Relaxed structures: InN

In InN, one In atom in 16 was replaced by Ge, Sn or Pb. All runs used one cell of 32 atoms, in which the atoms and the lattice relaxed.

Ge substituting for In in InN (F-43m), 1 in 16, relaxed in PBEsol (VASP):
{"group": "I-43m", "cell": {"a": 9.923}, "sites": [["Ge", "2a", 0, 0, 0], ["In", "6b", 0, 0, 0.5], ["In", "24g", 0.0013, 0.2477, 0.2477], ["N", "8c", 0.1112, 0.1112, 0.8888], ["N", "24g", 0.1243, 0.3732, 0.6268]]}

Sn substituting for In in InN (F-43m), 1 in 16, relaxed in PBEsol (VASP):
{"group": "I-43m", "cell": {"a": 9.988}, "sites": [["In", "6b", 0, 0, 0.5], ["In", "24g", 0.0013, 0.2505, 0.2505], ["N", "8c", 0.1212, 0.1212, 0.8788], ["N", "24g", 0.1249, 0.3746, 0.6254], ["Sn", "2a", 0, 0, 0]]}

Pb substituting for In in InN (F-43m), 1 in 16, relaxed in PBEsol (VASP):
{"group": "I-43m", "cell": {"a": 10.019}, "sites": [["In", "6b", 0, 0, 0.5], ["In", "24g", 0.0014, 0.2518, 0.2518], ["N", "8c", 0.1278, 0.1278, 0.8722], ["N", "24g", 0.1247, 0.1247, 0.3749], ["Pb", "2a", 0, 0, 0]]}
